Monoclinic Tl2InN3O6 from first principles

This crystal was derived from TlNO2 (P3121) by replacing 33.3% of the Tl by In in an ordered pattern.

r2SCAN: meta-GGA DFT (VASP), gave the structure
HSE06: hybrid DFT (VASP), at the r2SCAN geometry
PBEsol: plane-wave DFT (VASP), relaxed for itself

Computing times, on virtual CPUs of a shared Intel Xeon server
Method | k-points | One run
r2SCAN (VASP) | 5×5×3 | 4.7 min on 1 CPU
PBEsol (VASP) | 5×5×3 | 2.3 min on 1 CPU
MGGAC (VASP) | 5×5×3 | 4.1 min on 1 CPU
rSCAN (VASP) | 5×5×3 | 3.3 min on 2 CPUs
DD-RSH-CAM (VASP) | 3×3×2 | 2 min on 16 CPUs
HSE06 (VASP) | 3×3×2 | 3.2 min on 16 CPUs
One run is the wall time to compute the 12-atom cell from scratch, at fixed geometry with those k-points, plus any analysis of its bands, orbitals and charges, which differs between methods. One run of DD-RSH-CAM (VASP) leaves out the run for its permittivity. Semilocal runs correct the energies, forces and stresses of HSE06 (VASP) for a coarse k-mesh, and a single run's time leaves them out.

A machine-learned potential finds that this structure, once disturbed, distorts and gains at least 6 meV per atom. Spin-orbit coupling is left out of the properties listed below, though the crystal holds Tl. The HSE06 k-mesh is coarse, which can put its gap about 0.05 eV off.

Method | Band gap (eV) | Formation energy (eV/atom) | Volume per atom (Å³) | Bulk modulus (GPa)
r2SCAN | 1.46 | −0.412 | 16.15 | 24
HSE06 | 2.47 | n/a | n/a | n/a
PBEsol | 1.01 | −0.440 | 15.63 | 24

In r2SCAN the valence edge is mainly O p and In s; the conduction edge is mainly N p and O p. Local-orbital vdW-DF in the program SIESTA disagrees on the volume per atom, giving 18.54 Å³. The machine-learned potential MACE-MPA-0 disagrees on the volume per atom, giving 17.87 Å³.

At 0 K, PBEsol finds a vibration that is very soft or unstable, though PBEsol in the program Quantum ESPRESSO finds no imaginary vibration at the zone centre.

The crystal is monoclinic (C2). Its primitive cell in POSCAR format:
Tl2InN3O6
1.0
-2.7616 -4.7833 0
5.5678 -0.0257 0.0431
0.0569 -0.0328 7.2573
N O In Tl
3 6 1 2
Direct
0.3107 0 0.8333
0.9788 0.292 0.1608
0.6869 0.708 0.5058
0.1214 0.4908 0.0518
0.5018 0.6559 0.3834
0.3774 0.8866 0.709
0.4908 0.1134 0.9576
0.6306 0.5092 0.6148
0.8459 0.3441 0.2832
0.3259 0 0.3333
0.0119 0.2939 0.6584
0.718 0.7061 0.0083